Crystal record: MgHfCu2Ga2 (P-3m1)

This crystal was modelled from MgScCu2Ga2 (P-3m1) by replacing Sc by Hf.

Our DFT code relaxed the cell in r2SCAN, with our DFT code's soft PAW datasets, plane waves to 500 eV, Gaussian smearing of 0.1 eV. A copy was also relaxed with PBEsol (our DFT code).

Computing times, on virtual CPUs of a shared AMD EPYC server
Method | k-points | One run
r2SCAN (our DFT code) | 10×10×6 | 60 s on 1 CPU
PBEsol (our DFT code) | 10×10×6 | 25 s on 1 CPU
r2SCAN+D3(BJ)-ATM+SOC (our DFT code) | 10×10×6 | 90 s on 2 CPUs
HSE06 (our DFT code) | 8×8×5 | 45 s on 4 CPUs
One run is the wall time to compute the 6-atom cell from scratch, at fixed geometry with those k-points, plus any analysis of its bands, orbitals and charges, which differs between methods.

The plasma energy is the unscreened one, from the bands' slopes on the Fermi surface, which was sampled on a fine grid of its own, and not on the k-mesh. It is not the plasmon's energy, which is shifted by transitions between bands. Among metals that have been measured, Drude fits to optical data mostly come within 10% of such values for simple and noble metals. They are up to about 40% lower for transition metals and their compounds, and lower still for strongly correlated ones. The mean over directions is a root mean square. Spin-orbit coupling can matter with Hf: in tests on metals with 5d elements, it lowered the plasma energy by 5% typically and 17% at most. The resistivity is only the part that phonons cause in a perfect, ordered crystal, by the Boltzmann equation with harmonic phonons and no thermal expansion. In tests, half of 74 compounds measured 1.1 to 2 times r2SCAN's value, or 1.2 to 2.1 times PBEsol's, in part from their defects. A quarter measured more, carbides often several times as much, and a few about a third less than was computed. Spin-orbit coupling is left out, and can matter with Hf: in tests with Ta, W, Re, Ir and Pt, leaving it out put the resistivity 4 to 36% low. The mean over directions is the inverse of the mean conductivity, and is near a polycrystal's value.

The crystal is trigonal (P-3m1). Its primitive cell in POSCAR format:
MgHfCu2Ga2
1.0
4.2269 0 0
-2.1135 3.6606 0
0 0 6.1801
Mg Hf Cu Ga
1 1 2 2
Direct
0 0 0.5
0 0 0
0.3333 0.6667 0.2299
0.6667 0.3333 0.7701
0.3333 0.6667 0.766
0.6667 0.3333 0.234

Property | Method and value
Formation energy (eV/atom) | r2SCAN gives −0.341, PBEsol gives −0.338
Volume per atom (Å³) | r2SCAN gives 15.94, PBEsol gives 15.69
Resistivity from phonons at 300 K (mean over directions), in μΩ cm | r2SCAN gives 13.2, PBEsol gives 12.9
Drude plasma energy (mean over directions), in eV | r2SCAN gives 5.49, PBEsol gives 5.42

It has no band gap in r2SCAN. It has none in HSE06 either. MS-PBEl in the program VASP has no result, as its relaxation didn't settle in 14 steps.

At 0 K, r2SCAN finds no imaginary vibration in a supercell of 192 atoms, though the machine-learned potential PET-OMAD-S finds a vibration that is very soft or unstable.